Relaxed structures: MoW3S8

Biaxial strain was applied to MoW3S8 in the (001) plane. Positive strain is tensile. Indices refer to the conventional cell of the ordered crystal (Imm2). On the hexagonal axes of the simpler crystal in which W and Mo aren't told apart, (001) is of the type {10-10}. The atoms and the rest of the lattice relaxed, so that the only stress is the imposed one.

MoW3S8 (Imm2), -1.6% biaxial strain in the (001) plane, relaxed in PBE+D3(BJ) (VASP):
{"group": "Imm2", "cell": {"a": 3.102, "b": 23.838, "c": 5.484}, "sites": [["Mo", "2a", 0, 0, 0.6682], ["S", "4d", 0, 0.0659, 0.3353], ["S", "4d", 0, 0.1838, 0.6649], ["S", "4d", 0, 0.3162, 0.6648], ["S", "4d", 0, 0.434, 0.335], ["W", "2b", 0, 0.5, 0.6662], ["W", "4d", 0, 0.25, 0.3328]]}

MoW3S8 (Imm2), -0.8% biaxial strain in the (001) plane, relaxed in PBE+D3(BJ) (VASP):
{"group": "Imm2", "cell": {"a": 3.127, "b": 24.032, "c": 5.472}, "sites": [["Mo", "2a", 0, 0, 0.3321], ["S", "4d", 0, 0.0654, 0.6656], ["S", "4d", 0, 0.1844, 0.3342], ["S", "4d", 0, 0.3156, 0.3343], ["S", "4d", 0, 0.4346, 0.6658], ["W", "2b", 0, 0.5, 0.334], ["W", "4d", 0, 0.25, 0.667]]}

MoW3S8 (Imm2), +0.8% biaxial strain in the (001) plane, relaxed in PBE+D3(BJ) (VASP):
{"group": "Imm2", "cell": {"a": 3.178, "b": 24.42, "c": 5.45}, "sites": [["Mo", "2a", 0, 0, 0.6672], ["S", "4d", 0, 0.0642, 0.3325], ["S", "4d", 0, 0.1856, 0.6676], ["S", "4d", 0, 0.3144, 0.6675], ["S", "4d", 0, 0.4358, 0.3325], ["W", "2b", 0, 0.5, 0.6654], ["W", "4d", 0, 0.25, 0.3336]]}

MoW3S8 (Imm2), +1.6% biaxial strain in the (001) plane, relaxed in PBE+D3(BJ) (VASP):
{"group": "Imm2", "cell": {"a": 3.203, "b": 24.613, "c": 5.439}, "sites": [["Mo", "2a", 0, 0, 0.6667], ["S", "4d", 0, 0.0636, 0.3313], ["S", "4d", 0, 0.1862, 0.6687], ["S", "4d", 0, 0.3138, 0.6686], ["S", "4d", 0, 0.4364, 0.3314], ["W", "2b", 0, 0.5, 0.665], ["W", "4d", 0, 0.25, 0.3341]]}

MoW3S8 (Imm2), +1.6% biaxial strain in the (001) plane, other dimensions held, relaxed in PBE+D3(BJ) (VASP):
{"group": "Imm2", "cell": {"a": 3.203, "b": 24.613, "c": 5.461}, "sites": [["Mo", "2a", 0, 0, 0.6669], ["S", "4d", 0, 0.0635, 0.3317], ["S", "4d", 0, 0.1863, 0.6683], ["S", "4d", 0, 0.3137, 0.6682], ["S", "4d", 0, 0.4365, 0.3318], ["W", "2b", 0, 0.5, 0.6651], ["W", "4d", 0, 0.25, 0.334]]}
